Relaxed structures: Co

In pure Co, a fraction x of the Co atoms was replaced by Ir. Every composition used one cell of 4 atoms, and the atoms and the lattice relaxed.

Co (Cmcm), spin-polarized, relaxed in PBE (VASP):
{"group": "Cmcm", "cell": {"a": 2.492, "b": 4.311, "c": 4.025}, "sites": [["Co", "4c", 0, 0.3333, 0.25]]}

Co3Ir (Imm2), spin-polarized, relaxed in PBE (VASP):
{"group": "Imm2", "cell": {"a": 2.605, "b": 8.254, "c": 4.446}, "sites": [["Co", "2a", 0, 0, 0.3323], ["Co", "4d", 0, 0.2525, 0.6694], ["Ir", "2b", 0, 0.5, 0.3289]]}

CoIr3 (Imm2), spin-polarized, relaxed in PBE (VASP):
{"group": "Imm2", "cell": {"a": 2.721, "b": 8.662, "c": 4.702}, "sites": [["Co", "2b", 0, 0.5, 0.3353], ["Ir", "2a", 0, 0, 0.3337], ["Ir", "4d", 0, 0.2493, 0.6655]]}

Ir (Cmcm), relaxed in PBE (VASP):
{"group": "Cmcm", "cell": {"a": 2.747, "b": 4.763, "c": 4.458}, "sites": [["Ir", "4c", 0, 0.3331, 0.25]]}
